Relaxed structures: ScInO

In ScInO, every O atom was replaced by C or N. Each began in the structure of ScInO, and the atoms and the lattice relaxed within its symmetry.

ScInO (R-3m), relaxed in PBEsol:
{"group": "R-3m", "cell": {"a": 3.444, "c": 30.188}, "sites": [["In", "6c", 0, 0, 0.3717], ["O", "6c", 0, 0, 0.1952], ["Sc", "6c", 0, 0, 0.1221]]}

ScInO (R-3m), relaxed in HISS:
{"group": "R-3m", "cell": {"a": 3.438, "c": 30.815}, "sites": [["In", "6c", 0, 0, 0.3722], ["O", "6c", 0, 0, 0.1946], ["Sc", "6c", 0, 0, 0.1225]]}

ScInO (R-3m), relaxed in HSE06:
{"group": "R-3m", "cell": {"a": 3.444, "c": 30.918}, "sites": [["In", "6c", 0, 0, 0.3724], ["O", "6c", 0, 0, 0.1947], ["Sc", "6c", 0, 0, 0.1226]]}

ScInC (R-3m), relaxed in PBEsol (doubtful: the cells may differ in a second way, such as a distortion that only some of them made, so their differences needn't come from the stated change):
{"group": "R-3m", "cell": {"a": 3.565, "c": 26.996}, "sites": [["C", "6c", 0, 0, 0.2349], ["In", "6c", 0, 0, 0.3773], ["Sc", "6c", 0, 0, 0.1262]]}

ScInN (R-3m), relaxed in PBEsol:
{"group": "R-3m", "cell": {"a": 3.562, "c": 30.716}, "sites": [["In", "6c", 0, 0, 0.3736], ["N", "6c", 0, 0, 0.2001], ["Sc", "6c", 0, 0, 0.1299]]}

ScInN (R-3m), relaxed in HISS:
{"group": "R-3m", "cell": {"a": 3.559, "c": 33.065}, "sites": [["In", "6c", 0, 0, 0.3725], ["N", "6c", 0, 0, 0.1987], ["Sc", "6c", 0, 0, 0.1327]]}

ScInN (R-3m), relaxed in HSE06:
{"group": "R-3m", "cell": {"a": 3.572, "c": 32.449}, "sites": [["In", "6c", 0, 0, 0.3729], ["N", "6c", 0, 0, 0.1991], ["Sc", "6c", 0, 0, 0.1319]]}

ScInC (R-3m), held on the lattice of ScInO, relaxed in r2SCAN:
{"group": "R-3m", "cell": {"a": 3.466, "c": 30.432}, "sites": [["C", "6c", 0, 0, 0.1941], ["In", "6c", 0, 0, 0.3732], ["Sc", "6c", 0, 0, 0.1223]]}

ScInC (R-3m), held on the lattice of ScInO, relaxed in PBEsol:
{"group": "R-3m", "cell": {"a": 3.444, "c": 30.186}, "sites": [["C", "6c", 0, 0, 0.1932], ["In", "6c", 0, 0, 0.3733], ["Sc", "6c", 0, 0, 0.1218]]}

ScInC (R-3m), held on the lattice of ScInO, relaxed in HISS:
{"group": "R-3m", "cell": {"a": 3.438, "c": 30.819}, "sites": [["C", "6c", 0, 0, 0.1921], ["In", "6c", 0, 0, 0.3728], ["Sc", "6c", 0, 0, 0.1218]]}

ScInC (R-3m), held on the lattice of ScInO, relaxed in HSE06:
{"group": "R-3m", "cell": {"a": 3.444, "c": 30.916}, "sites": [["C", "6c", 0, 0, 0.1922], ["In", "6c", 0, 0, 0.3731], ["Sc", "6c", 0, 0, 0.122]]}
